Relaxed structures: Al2Cu

The amount of Ni in Al2Cu was varied, by putting it in place of one Al atom in cells of 48, 24 and 6 atoms. In each cell the atoms and the lattice relaxed.

Al2Cu (I4/mcm), relaxed in optB88-vdW (Quantum ESPRESSO):
{"group": "I4/mcm", "cell": {"a": 6.044, "c": 4.895}, "sites": [["Al", "8h", 0.1583, 0.3417, 0.5], ["Cu", "4a", 0, 0, 0.25]]}

Al2Cu (I4/mcm), relaxed in HISS (our DFT code):
{"group": "I4/mcm", "cell": {"a": 6.022, "c": 4.84}, "sites": [["Al", "8h", 0.1592, 0.3408, 0.5], ["Cu", "4a", 0, 0, 0.25]]}

Ni substituting for Al in Al2Cu (I4/mcm), 3.12% Ni, relaxed in r2SCAN (our DFT code):
{"group": "Fmm2", "cell": {"a": 9.499, "b": 17.027, "c": 16.931}, "sites": [["Al", "4a", 0, 0, 0.1809], ["Al", "4a", 0, 0, 0.6723], ["Al", "4a", 0, 0, 0.8324], ["Al", "8b", 0.25, 0.25, 0.1699], ["Al", "8b", 0.25, 0.25, 0.3292], ["Al", "8c", 0, 0.0787, 0], ["Al", "8c", 0, 0.0791, 0.4979], ["Al", "8c", 0, 0.1695, 0.2499], ["Al", "8c", 0, 0.17, 0.7503], ["Al", "8c", 0, 0.2484, 0.9213], ["Al", "8c", 0, 0.2496, 0.0804], ["Al", "8d", 0.2331, 0, 0.4128], ["Al", "8d", 0.2487, 0, 0.0756], ["Al", "16e", 0.2453, 0.0782, 0.2521], ["Al", "16e", 0.25, 0.1705, 0.0004], ["Cu", "16e", 0.1239, 0.1281, 0.3749], ["Cu", "16e", 0.1251, 0.1236, 0.1252], ["Cu", "16e", 0.1251, 0.124, 0.6255], ["Cu", "16e", 0.1255, 0.1244, 0.8753], ["Ni", "4a", 0, 0, 0.3268]]}

Ni substituting for Al in Al2Cu (I4/mcm), 3.12% Ni, relaxed in PBEsol (our DFT code):
{"group": "Fmm2", "cell": {"a": 9.531, "b": 17.027, "c": 16.923}, "sites": [["Al", "4a", 0, 0, 0.1679], ["Al", "4a", 0, 0, 0.3276], ["Al", "4a", 0, 0, 0.8191], ["Al", "8b", 0.25, 0.25, 0.171], ["Al", "8b", 0.25, 0.25, 0.3299], ["Al", "8c", 0, 0.0785, 0], ["Al", "8c", 0, 0.079, 0.5023], ["Al", "8c", 0, 0.1693, 0.75], ["Al", "8c", 0, 0.1703, 0.2497], ["Al", "8c", 0, 0.2484, 0.0787], ["Al", "8c", 0, 0.2496, 0.9197], ["Al", "8d", 0.2327, 0, 0.5871], ["Al", "8d", 0.2485, 0, 0.9245], ["Al", "16e", 0.2448, 0.0781, 0.748], ["Al", "16e", 0.2499, 0.1706, 0.9997], ["Cu", "16e", 0.1239, 0.1281, 0.6251], ["Cu", "16e", 0.125, 0.1236, 0.8748], ["Cu", "16e", 0.1251, 0.124, 0.3746], ["Cu", "16e", 0.1255, 0.1244, 0.1248], ["Ni", "4a", 0, 0, 0.6717]]}

Ni substituting for Al in Al2Cu (I4/mcm), 3.12% Ni, relaxed in HISS (our DFT code):
{"group": "Fmm2", "cell": {"a": 9.519, "b": 17.126, "c": 17.035}, "sites": [["Al", "4a", 0, 0, 0.1798], ["Al", "4a", 0, 0, 0.6736], ["Al", "4a", 0, 0, 0.8333], ["Al", "8b", 0.25, 0.25, 0.17], ["Al", "8b", 0.25, 0.25, 0.3289], ["Al", "8c", 0, 0.0782, 0.0002], ["Al", "8c", 0, 0.0792, 0.4981], ["Al", "8c", 0, 0.1694, 0.7507], ["Al", "8c", 0, 0.1703, 0.25], ["Al", "8c", 0, 0.248, 0.9217], ["Al", "8c", 0, 0.2496, 0.0803], ["Al", "8d", 0.2289, 0, 0.4116], ["Al", "8d", 0.2494, 0, 0.0743], ["Al", "16e", 0.2439, 0.0778, 0.2525], ["Al", "16e", 0.2499, 0.1707, 0.0006], ["Cu", "16e", 0.1238, 0.1286, 0.3751], ["Cu", "16e", 0.1251, 0.1237, 0.1251], ["Cu", "16e", 0.1252, 0.1238, 0.626], ["Cu", "16e", 0.1256, 0.1241, 0.8756], ["Ni", "4a", 0, 0, 0.3228]]}

Ni substituting for Al in Al2Cu (I4/mcm), 3.12% Ni, relaxed in HSE06 (our DFT code):
{"group": "Fmm2", "cell": {"a": 9.568, "b": 17.168, "c": 17.075}, "sites": [["Al", "4a", 0, 0, 0.1673], ["Al", "4a", 0, 0, 0.3264], ["Al", "4a", 0, 0, 0.8193], ["Al", "8b", 0.25, 0.25, 0.1714], ["Al", "8b", 0.25, 0.25, 0.3299], ["Al", "8c", 0, 0.0781, 0.9999], ["Al", "8c", 0, 0.079, 0.5021], ["Al", "8c", 0, 0.1698, 0.2494], ["Al", "8c", 0, 0.17, 0.75], ["Al", "8c", 0, 0.248, 0.0783], ["Al", "8c", 0, 0.2496, 0.9198], ["Al", "8d", 0.2299, 0, 0.5879], ["Al", "8d", 0.2493, 0, 0.9257], ["Al", "16e", 0.2439, 0.0777, 0.7476], ["Al", "16e", 0.2499, 0.1708, 0.9995], ["Cu", "16e", 0.1239, 0.1286, 0.625], ["Cu", "16e", 0.1251, 0.1236, 0.8749], ["Cu", "16e", 0.1252, 0.1239, 0.3742], ["Cu", "16e", 0.1256, 0.1242, 0.1246], ["Ni", "4a", 0, 0, 0.6751]]}

Ni substituting for Al in Al2Cu (I4/mcm), 6.25% Ni, relaxed in r2SCAN (our DFT code):
{"group": "Imm2", "cell": {"a": 8.565, "b": 9.359, "c": 8.457}, "sites": [["Al", "2a", 0, 0, 0.1437], ["Al", "2b", 0, 0.5, 0.1487], ["Al", "2b", 0, 0.5, 0.8278], ["Al", "4c", 0.1582, 0.5, 0.5], ["Al", "4c", 0.1593, 0, 0.5025], ["Al", "4d", 0, 0.2304, 0.6764], ["Al", "4d", 0, 0.2478, 0.3507], ["Al", "8e", 0.1559, 0.2446, 0.9943], ["Cu", "8e", 0.2414, 0.3756, 0.2485], ["Cu", "8e", 0.2483, 0.1253, 0.2486], ["Ni", "2a", 0, 0, 0.855]]}

Ni substituting for Al in Al2Cu (I4/mcm), 6.25% Ni, relaxed in PBEsol (our DFT code):
{"group": "Imm2", "cell": {"a": 8.564, "b": 9.387, "c": 8.449}, "sites": [["Al", "2a", 0, 0, 0.1426], ["Al", "2b", 0, 0.5, 0.1492], ["Al", "2b", 0, 0.5, 0.8292], ["Al", "4c", 0.1579, 0.5, 0.4999], ["Al", "4c", 0.1591, 0, 0.5028], ["Al", "4d", 0, 0.2304, 0.6758], ["Al", "4d", 0, 0.2478, 0.3504], ["Al", "8e", 0.1558, 0.2444, 0.9947], ["Cu", "8e", 0.2418, 0.3756, 0.2489], ["Cu", "8e", 0.2483, 0.1253, 0.2487], ["Ni", "2a", 0, 0, 0.8521]]}

Ni substituting for Al in Al2Cu (I4/mcm), 6.25% Ni, relaxed in HISS (our DFT code):
{"group": "Imm2", "cell": {"a": 8.639, "b": 9.339, "c": 8.515}, "sites": [["Al", "2a", 0, 0, 0.1476], ["Al", "2b", 0, 0.5, 0.1435], ["Al", "2b", 0, 0.5, 0.823], ["Al", "4c", 0.1558, 0.5, 0.4995], ["Al", "4c", 0.1606, 0, 0.5007], ["Al", "4d", 0, 0.224, 0.6799], ["Al", "4d", 0, 0.2473, 0.3546], ["Al", "8e", 0.1549, 0.2417, 0.9926], ["Cu", "8e", 0.2388, 0.3756, 0.247], ["Cu", "8e", 0.2497, 0.1257, 0.2479], ["Ni", "2a", 0, 0, 0.8664]]}

Ni substituting for Al in Al2Cu (I4/mcm), 6.25% Ni, relaxed in HSE06 (our DFT code):
{"group": "Imm2", "cell": {"a": 8.666, "b": 9.373, "c": 8.543}, "sites": [["Al", "2a", 0, 0, 0.1479], ["Al", "2b", 0, 0.5, 0.1435], ["Al", "2b", 0, 0.5, 0.824], ["Al", "4c", 0.1558, 0.5, 0.4995], ["Al", "4c", 0.1603, 0, 0.5009], ["Al", "4d", 0, 0.2246, 0.6793], ["Al", "4d", 0, 0.2478, 0.3546], ["Al", "8e", 0.1548, 0.2419, 0.9927], ["Cu", "8e", 0.239, 0.3756, 0.2471], ["Cu", "8e", 0.2492, 0.1257, 0.2479], ["Ni", "2a", 0, 0, 0.8652]]}

Ni substituting for Al in Al2Cu (I4/mcm), 25% Ni, relaxed in r2SCAN (our DFT code) (doubtful: the cells may differ in a second way, such as a distortion that only some of them made, so their differences needn't come from the stated change):
6
Lattice="0 0 -4.8486 -2.9056 -2.9056 2.4243 -3.0789 3.0789 -2.4243" pbc="T T T"
Cu -0.085 -0.085 -3.636
Ni -4.392 -1.313 -2.424
Al -2.06 -0.982 -2.424
Al -4.061 1.019 -2.424
Cu -0.085 -0.085 -1.212
Al -4.192 -1.113 0

Ni substituting for Al in Al2Cu (I4/mcm), 25% Ni, relaxed in PBEsol (our DFT code) (doubtful: the cells may differ in a second way, such as a distortion that only some of them made, so their differences needn't come from the stated change):
6
Lattice="0 0 -4.7937 -2.8433 -2.8433 2.3968 -3.0831 3.0831 -2.3968" pbc="T T T"
Ni -1.589 1.494 -4.794
Cu -0.088 -0.088 -3.595
Al -2.062 -0.922 -2.397
Al -4.005 1.021 -2.397
Cu -0.088 -0.088 -1.198
Al -4.021 -0.938 0

Ni substituting for Al in Al2Cu (I4/mcm), 25% Ni, relaxed in optB88-vdW (Quantum ESPRESSO) (doubtful: the cells may differ in a second way, such as a distortion that only some of them made, so their differences needn't come from the stated change):
6
Lattice="0 0 -4.8839 -2.9351 -2.9351 2.442 -3.114 3.114 -2.442" pbc="T T T"
Cu -0.095 -0.095 -3.663
Ni -4.413 -1.299 -2.442
Al -2.078 -0.996 -2.442
Al -4.11 1.036 -2.442
Cu -0.095 -0.095 -1.221
Al -4.243 -1.129 0

Ni substituting for Al in Al2Cu (I4/mcm), 25% Ni, relaxed in HISS (our DFT code) (doubtful: the cells may differ in a second way, such as a distortion that only some of them made, so their differences needn't come from the stated change):
6
Lattice="0 0 -4.847 -2.8957 -2.8957 2.4235 -3.1004 3.1004 -2.4235" pbc="T T T"
Cu -0.098 -0.098 -3.635
Ni -4.384 -1.284 -2.423
Al -2.079 -0.98 -2.423
Al -4.08 1.022 -2.423
Cu -0.098 -0.098 -1.212
Al -4.149 -1.049 0

Ni substituting for Al in Al2Cu (I4/mcm), 25% Ni, relaxed in HSE06 (our DFT code) (doubtful: the cells may differ in a second way, such as a distortion that only some of them made, so their differences needn't come from the stated change):
6
Lattice="0 0 -4.8591 -2.9024 -2.9024 2.4295 -3.1077 3.1077 -2.4295" pbc="T T T"
Cu -0.096 -0.096 -3.644
Ni -4.404 -1.297 -2.43
Al -2.084 -0.977 -2.43
Al -4.085 1.024 -2.43
Cu -0.096 -0.096 -1.215
Al -4.157 -1.049 0
